Orthorhombic Mg6Pt8ZnCd from first principles

Mg6Pt8ZnCd was modelled from Mg3Pt4Zn (I4/mmm) by replacing 50% of the Zn by Cd in an ordered pattern.

How was it computed?
VASP relaxed the cell in r2SCAN, with PBE PAW potentials (Mg, Zn, Cd, Pt), a 450 eV cutoff, Gaussian smearing of 0.1 eV. A copy was also relaxed with PBEsol (VASP) and the machine-learned potential MACE-MPA-0.

Computing times, on virtual CPUs of a shared Intel Xeon server
Method | k-points | One run
r2SCAN (VASP) | 6×6×6 | not given
r2SCAN (GPAW) | 6×6×6 | 14 min on 8 CPUs
PBEsol (VASP) | 6×6×6 | not given
HLE17 (VASP) | 6×6×6 | not given
MACE-MPA-0 | n/a | under 1 s on 1 CPU
One run is the wall time to compute the 16-atom cell from scratch, at fixed geometry with those k-points, plus any analysis of its bands, orbitals and charges, which differs between methods.

The density of states is a broadened average over interpolated bands, and can be 20% or more from the value at the Fermi level itself.

Where are the atoms?
data_Mg6Pt8ZnCd
_symmetry_space_group_name_H-M 'Cmmm'
_symmetry_Int_Tables_number 65
_cell_length_a 5.908
_cell_length_b 14.231
_cell_length_c 5.898
_cell_angle_alpha 90
_cell_angle_beta 90
_cell_angle_gamma 90
loop_
_atom_site_label
_atom_site_fract_x
_atom_site_fract_y
_atom_site_fract_z
Mg1 0 0 0
Mg2 0 0.5 0.5
Mg3 0 0.2471 0.5
Mg4 0 0.2467 0
Cd1 0 0 0.5
Zn1 0 0.5 0
Pt1 0.2574 0.1261 0.2452

What does the calculation predict?
Property | Method and value
Formation energy (eV/atom) | r2SCAN gives −0.820, PBEsol gives −0.733, MACE-MPA-0 gives −0.759
Volume per atom (Å³) | r2SCAN gives 15.50, PBEsol gives 15.35, MACE-MPA-0 gives 15.92
Bulk modulus (GPa) | MACE-MPA-0 gives 132
Density of states within 0.4 eV of E_F (states/eV per atom) | r2SCAN gives 0.22, PBEsol gives 0.23

It has no band gap in r2SCAN, and the states at the Fermi level are mainly Pt d and Pt p.

What is known of its stability?
At 0 K, MACE-MPA-0 finds no imaginary vibration in a supercell of 64 atoms. Its r2SCAN energy of mixing from Mg3Pt4Zn and Mg3Pt4Cd in the I4/mmm structure is +5 meV/atom.